Relaxed structures: Rb2S

In Rb2S, every S atom was replaced by O, Se or Te. Each began in the structure of Rb2S, and the atoms and the lattice relaxed within its symmetry.

Rb2O (Fm-3m), relaxed in LAK (VASP):
{"group": "Fm-3m", "cell": {"a": 6.795}, "sites": [["O", "4a", 0, 0, 0], ["Rb", "8c", 0.25, 0.25, 0.25]]}

Rb2O (Fm-3m), relaxed in PBE (CP2K):
{"group": "Fm-3m", "cell": {"a": 6.894}, "sites": [["O", "4a", 0, 0, 0], ["Rb", "8c", 0.25, 0.25, 0.25]]}

Rb2Se (Fm-3m), relaxed in LAK (VASP):
{"group": "Fm-3m", "cell": {"a": 8.061}, "sites": [["Rb", "8c", 0.25, 0.25, 0.25], ["Se", "4a", 0, 0, 0]]}

Rb2Te (Fm-3m), relaxed in LAK (VASP):
{"group": "Fm-3m", "cell": {"a": 8.579}, "sites": [["Rb", "8c", 0.25, 0.25, 0.25], ["Te", "4a", 0, 0, 0]]}

Rb2Se (Fm-3m), held on the lattice of Rb2S, relaxed in PBEsol (VASP):
{"group": "Fm-3m", "cell": {"a": 7.68}, "sites": [["Rb", "8c", 0.25, 0.25, 0.25], ["Se", "4a", 0, 0, 0]]}

Rb2Se (Fm-3m), held on the lattice of Rb2S, relaxed in LAK (VASP):
{"group": "Fm-3m", "cell": {"a": 7.769}, "sites": [["Rb", "8c", 0.25, 0.25, 0.25], ["Se", "4a", 0, 0, 0]]}

Rb2Se (Fm-3m), held on the lattice of Rb2S, relaxed in PBE (CP2K):
{"group": "Fm-3m", "cell": {"a": 7.85}, "sites": [["Rb", "8c", 0.25, 0.25, 0.25], ["Se", "4a", 0, 0, 0]]}
